Relaxed structures: Sr2CrReO6

Biaxial strain was applied to Sr2CrReO6 in the (111) plane. Positive strain is tensile. The atoms and the rest of the lattice relaxed, so that the only stress is the imposed one.

Sr2CrReO6 (Fm-3m), -3% biaxial strain in the (111) plane, spin-polarized, relaxed in PBE (VASP) (doubtful):
{"group": "R-3m", "cell": {"a": 5.398, "c": 13.99}, "sites": [["Cr", "3b", 0, 0, 0.5], ["O", "18h", 0.002, 0.501, 0.2496], ["Re", "3a", 0, 0, 0], ["Sr", "6c", 0, 0, 0.2488]]}

Sr2CrReO6 (Fm-3m), -1.5% biaxial strain in the (111) plane, spin-polarized, relaxed in PBE (VASP) (doubtful):
{"group": "R-3m", "cell": {"a": 5.482, "c": 13.805}, "sites": [["Cr", "3b", 0, 0, 0.5], ["O", "18h", 0.0014, 0.5007, 0.2497], ["Re", "3a", 0, 0, 0], ["Sr", "6c", 0, 0, 0.2495]]}

Sr2CrReO6 (Fm-3m), +1.5% biaxial strain in the (111) plane, spin-polarized, relaxed in PBE (VASP) (doubtful):
{"group": "R-3m", "cell": {"a": 5.649, "c": 13.471}, "sites": [["Cr", "3b", 0, 0, 0.5], ["O", "18h", 0, 0.5, 0.7501], ["Re", "3a", 0, 0, 0], ["Sr", "6c", 0, 0, 0.2504]]}

Sr2CrReO6 (Fm-3m), +3% biaxial strain in the (111) plane, spin-polarized, relaxed in PBE (VASP) (doubtful):
{"group": "R-3m", "cell": {"a": 5.732, "c": 13.323}, "sites": [["Cr", "3b", 0, 0, 0.5], ["O", "18h", 0.001, 0.5005, 0.75], ["Re", "3a", 0, 0, 0], ["Sr", "6c", 0, 0, 0.2507]]}

Sr2CrReO6 (Fm-3m), +3% biaxial strain in the (111) plane, other dimensions held, spin-polarized, relaxed in PBE (VASP) (doubtful):
{"group": "R-3m", "cell": {"a": 5.732, "c": 13.632}, "sites": [["Cr", "3b", 0, 0, 0.5], ["O", "18h", 0.0017, 0.5008, 0.7498], ["Re", "3a", 0, 0, 0], ["Sr", "6c", 0, 0, 0.2504]]}
